Crystal record: InCuO (P4222)

The starting structure is that of Cu2O (Pn-3m), with 1/2 of the Cu replaced by In in one ordered arrangement.

Structure relaxed by r2SCAN in the program VASP. Relaxed separately: PBE (VASP) and the machine-learned potential MACE-MPA-0.

Computing times, on virtual CPUs of a shared server
Method | k-points | One run
r2SCAN (VASP) | 4×4×7 | not given
r2SCAN (GPAW) | 4×4×7 | 4.7 min on 8 CPUs
PBE (VASP) | 4×4×7 | not given
SCAN (GPAW) | 4×4×7 | 6.4 min on 8 CPUs
MACE-MPA-0 | n/a | under 1 s on 1 CPU
One run is the wall time to compute the 12-atom cell from scratch, at fixed geometry with those k-points, plus any analysis of its bands, orbitals and charges, which differs between methods.

A machine-learned potential finds that this structure, once disturbed, distorts and gains at least 56 meV per atom. The density of states is a broadened average over interpolated bands, and can be 20% or more from the value at the Fermi level itself.

Tetragonal, P4222 (No. 93), with a = 6.943 Å, c = 4.415 Å
O 4o (0.209, 0.209, 3/4)
Cu 4l (0, 0.196, 0)
In 4k (1/2, 0.230, 0)

Formation energy (eV/atom): r2SCAN gives −0.508, PBE gives −0.440, MACE-MPA-0 gives −0.523
Volume per atom (Å³): r2SCAN gives 17.73, PBE gives 18.61, MACE-MPA-0 gives 18.71
Density of states within 0.4 eV of E_F (states/eV per atom): r2SCAN gives 0.28, PBE gives 0.31

It has no band gap in r2SCAN.

At 0 K, MACE-MPA-0 finds it unstable, with imaginary vibration at the zone centre (down to 71i cm⁻¹).